Relaxed structures: Ti4TeS3

The amount of W in Ti4TeS3 was varied, by putting it in place of one Ti atom (3-fold site) in cells of 32 and 8 atoms. In each cell the atoms and the lattice relaxed.

Ti4TeS3 (P-6m2), relaxed in PBEsol (GPAW):
{"group": "P-6m2", "cell": {"a": 3.305, "c": 13.282}, "sites": [["S", "1f", "2/3", "1/3", 0.5], ["S", "2h", "1/3", "2/3", 0.2634], ["Te", "1e", "2/3", "1/3", 0], ["Ti", "2g", 0, 0, 0.1486], ["Ti", "2g", 0, 0, 0.3819]]}

W substituting for Ti (3-fold site) in Ti4TeS3 (P-6m2), 6.25% W, relaxed in r2SCAN (VASP):
{"group": "P3m1", "cell": {"a": 6.728, "c": 13.291}, "sites": [["S", "1b", "1/3", "2/3", 0.5], ["S", "1c", "2/3", "1/3", 0.2639], ["S", "1c", "2/3", "1/3", 0.7369], ["S", "3d", 0.1669, 0.3338, 0.2634], ["S", "3d", 0.1674, 0.3348, 0.736], ["S", "3d", 0.3329, 0.1664, 0.5002], ["Te", "1b", "1/3", "2/3", 0.9992], ["Te", "3d", 0.3317, 0.1658, 0.9994], ["Ti", "1a", 0, 0, 0.1506], ["Ti", "1a", 0, 0, 0.3821], ["Ti", "1a", 0, 0, 0.6201], ["Ti", "3d", 0.0022, 0.5011, 0.619], ["Ti", "3d", 0.0027, 0.5013, 0.8509], ["Ti", "3d", 0.5009, 0.0019, 0.382], ["Ti", "3d", 0.5016, 0.0033, 0.1483], ["W", "1a", 0, 0, 0.8497]]}

W substituting for Ti (3-fold site) in Ti4TeS3 (P-6m2), 6.25% W, relaxed in PBE (VASP):
{"group": "P3m1", "cell": {"a": 6.705, "c": 13.403}, "sites": [["S", "1b", "1/3", "2/3", 0.5002], ["S", "1c", "2/3", "1/3", 0.2636], ["S", "1c", "2/3", "1/3", 0.7365], ["S", "3d", 0.1669, 0.3337, 0.2638], ["S", "3d", 0.1675, 0.335, 0.7358], ["S", "3d", 0.3329, 0.1664, 0.5001], ["Te", "1b", "1/3", "2/3", 0.9985], ["Te", "3d", 0.3322, 0.1661, 0.9997], ["Ti", "1a", 0, 0, 0.1509], ["Ti", "1a", 0, 0, 0.3821], ["Ti", "1a", 0, 0, 0.6197], ["Ti", "3d", 0.0006, 0.5003, 0.6188], ["Ti", "3d", 0.0012, 0.5006, 0.8505], ["Ti", "3d", 0.5003, 0.0005, 0.1489], ["Ti", "3d", 0.5007, 0.0014, 0.3821], ["W", "1a", 0, 0, 0.8494]]}

W substituting for Ti (3-fold site) in Ti4TeS3 (P-6m2), 25% W, relaxed in r2SCAN (VASP):
8
Lattice="3.3288 0 0 -1.6644 2.8829 0 0 0 13.432" pbc="T T T"
Ti 0 0 2.025
S 0 1.922 3.558
Ti 0 0 5.131
S 1.664 0.961 6.718
Ti 0 0 8.352
S 0 1.922 9.858
W 0 0 11.38
Te 1.664 0.961 13.421

W substituting for Ti (3-fold site) in Ti4TeS3 (P-6m2), 25% W, relaxed in PBE (VASP):
8
Lattice="3.316 0 0 -1.658 2.8718 0 0 0 13.575" pbc="T T T"
Ti 0 0 2.063
S 0 1.915 3.603
Ti 0 0 5.19
S 1.658 0.957 6.789
Ti 0 0 8.425
S 0 1.915 9.953
W 0 0 11.494
Te 1.658 0.957 13.571

W substituting for Ti (3-fold site) in Ti4TeS3 (P-6m2), 25% W, relaxed in PBEsol (GPAW):
8
Lattice="3.2653 0 0 -1.6327 2.8278 0 0 0 13.4649" pbc="T T T"
Ti 0 0 2.043
S 0 1.885 3.573
Ti 0 0 5.151
S 1.633 0.943 6.734
Ti 0 0 8.35
S 0 1.885 9.872
W 0 0 11.407
Te 1.633 0.943 13.463
